Relaxed structures: Ge4Si3

In Ge4Si3, one Si atom in 12 (site 6 of 6) was replaced by P or In. All runs used one cell of 28 atoms, in which the atoms and the lattice relaxed.

Ge4Si3 (Imm2), relaxed in r2SCAN:
{"group": "Imm2", "cell": {"a": 3.936, "b": 3.936, "c": 38.947}, "sites": [["Ge", "2a", 0, 0, 0.1077], ["Ge", "2a", 0, 0, 0.392], ["Ge", "2b", 0, 0.5, 0.1447], ["Ge", "2b", 0, 0.5, 0.429], ["Ge", "2b", 0, 0.5, 0.5707], ["Ge", "2b", 0, 0.5, 0.7155], ["Ge", "2b", 0, 0.5, 0.8551], ["Ge", "2b", 0, 0.5, 0.9998], ["Si", "2a", 0, 0, 0.2511], ["Si", "2a", 0, 0, 0.5354], ["Si", "2a", 0, 0, 0.68], ["Si", "2a", 0, 0, 0.8196], ["Si", "2a", 0, 0, 0.9643], ["Si", "2b", 0, 0.5, 0.2853]]}

Ge4Si3 (Imm2), relaxed in PBEsol:
{"group": "Imm2", "cell": {"a": 3.933, "b": 3.933, "c": 38.9}, "sites": [["Ge", "2a", 0, 0, 0.1448], ["Ge", "2a", 0, 0, 0.429], ["Ge", "2a", 0, 0, 0.5707], ["Ge", "2a", 0, 0, 0.7156], ["Ge", "2a", 0, 0, 0.8549], ["Ge", "2a", 0, 0, 0.9998], ["Ge", "2b", 0, 0.5, 0.1077], ["Ge", "2b", 0, 0.5, 0.3919], ["Si", "2a", 0, 0, 0.2853], ["Si", "2b", 0, 0.5, 0.2512], ["Si", "2b", 0, 0.5, 0.5353], ["Si", "2b", 0, 0.5, 0.6801], ["Si", "2b", 0, 0.5, 0.8194], ["Si", "2b", 0, 0.5, 0.9643]]}

P substituting for Si (site 6 of 6) in Ge4Si3 (Imm2), 1 in 12, relaxed in r2SCAN:
28
Lattice="-3.9427 3.9338 0 -3.949 -3.9402 0 1.9745 1.9701 19.3725" pbc="T T T"
Ge -3.948 -3.929 0
Ge -3.947 -0.015 0
Si -3.947 -1.972 1.387
P -3.944 1.965 1.393
Ge -1.995 -1.971 2.753
Ge -1.951 1.968 2.753
Ge -5.919 -0.005 4.183
Ge -1.973 -0.002 4.18
Ge -3.945 -0.011 5.616
Ge -0.001 0.008 5.616
Si -3.947 -1.972 6.998
Si -3.944 1.965 6.992
Si -5.915 1.964 8.317
Si -1.973 1.967 8.317
Si -5.919 -0.005 9.636
Si -1.973 -0.002 9.635
Ge -3.945 -0.003 11.018
Ge -0.001 0 11.018
Si -3.944 1.965 12.395
Si 0.002 1.969 12.395
Ge -5.917 1.959 13.762
Ge -1.971 1.971 13.762
Ge -1.973 -0.002 15.191
Ge -1.97 3.935 15.214
Ge -3.929 -0.004 16.643
Ge -0.017 0.001 16.643
Si -3.944 1.965 18.011
Si 0.002 1.968 18.013

P substituting for Si (site 6 of 6) in Ge4Si3 (Imm2), 1 in 12, relaxed in PBEsol:
28
Lattice="-3.9384 3.9329 0 -3.9427 -3.9371 0 1.9713 1.9686 19.3458" pbc="T T T"
Ge -3.942 -3.929 0.001
Ge -3.941 -0.01 0.001
Si -3.942 -1.97 1.384
P -3.939 1.965 1.39
Ge -1.985 -1.969 2.753
Ge -1.956 1.967 2.753
Ge -5.911 -0.003 4.183
Ge -1.97 -0.001 4.181
Ge -3.94 -0.014 5.617
Ge -0.001 0.012 5.617
Si -3.942 -1.97 7
Si -3.939 1.965 6.985
Si -5.906 1.964 8.307
Si -1.973 1.967 8.307
Si -5.911 -0.003 9.62
Si -1.97 -0.001 9.617
Ge -3.939 -0.003 10.997
Ge -0.002 0.001 10.997
Si -3.939 1.965 12.371
Si 0.001 1.967 12.373
Ge -5.909 1.957 13.738
Ge -1.969 1.974 13.738
Ge -1.97 -0.001 15.162
Ge -1.968 3.934 15.194
Ge -3.919 -0.003 16.619
Ge -0.021 0 16.619
Si -3.939 1.965 17.986
Si 0.001 1.967 17.987

In substituting for Si (site 6 of 6) in Ge4Si3 (Imm2), 1 in 12, relaxed in r2SCAN:
28
Lattice="-3.9429 3.9435 0 -3.9429 -3.9435 0 1.9714 1.9717 19.814" pbc="T T T"
Si -3.943 -1.972 1.411
In -3.943 1.972 1.405
Ge -2.077 -1.971 2.951
Ge -1.866 1.971 2.951
Ge -5.914 0 4.382
Ge -1.971 0 4.384
Ge -3.944 0.037 5.841
Ge -3.942 3.907 5.841
Si -3.943 -1.972 7.191
Si -3.943 1.972 7.255
Si -1.984 -1.97 8.558
Si -1.959 1.97 8.558
Si -5.914 0 9.884
Si -1.971 0 9.895
Ge -3.949 0.005 11.277
Ge -3.936 3.938 11.277
Si -3.943 1.972 12.663
Si 0 1.972 12.655
Ge -1.973 -1.954 14.034
Ge -1.969 1.954 14.034
Ge -1.971 3.943 15.439
Ge -1.971 0 15.517
Ge -3.987 0.001 16.917
Ge -3.899 3.943 16.917
Si -3.943 1.972 18.309
Si 0 1.972 18.308
Ge -1.972 -1.863 19.677
Ge -1.971 1.863 19.677

In substituting for Si (site 6 of 6) in Ge4Si3 (Imm2), 1 in 12, relaxed in PBEsol:
28
Lattice="-3.9379 3.9381 0 -3.9378 -3.9381 0 1.9689 1.969 19.7964" pbc="T T T"
Si -3.938 -1.969 1.411
In -3.938 1.969 1.404
Ge -2.073 -1.968 2.946
Ge -1.865 1.968 2.946
Ge -5.907 0 4.38
Ge -1.969 0 4.383
Ge -3.94 0.04 5.84
Ge -3.936 3.898 5.84
Si -3.938 -1.969 7.185
Si -3.938 1.969 7.258
Si -1.985 -1.966 8.551
Si -1.953 1.966 8.551
Si -5.907 0 9.87
Si -1.969 0 9.885
Ge -3.946 0.007 11.263
Ge -3.929 3.931 11.263
Si -3.938 1.969 12.649
Si 0 1.969 12.637
Ge -1.972 -1.946 14.017
Ge -1.966 1.946 14.017
Ge -1.969 3.938 15.417
Ge -1.969 0 15.509
Ge -3.986 0.001 16.904
Ge -3.889 3.937 16.904
Si -3.938 1.969 18.295
Si 0 1.969 18.294
Ge -1.969 -1.86 19.663
Ge -1.968 1.86 19.663
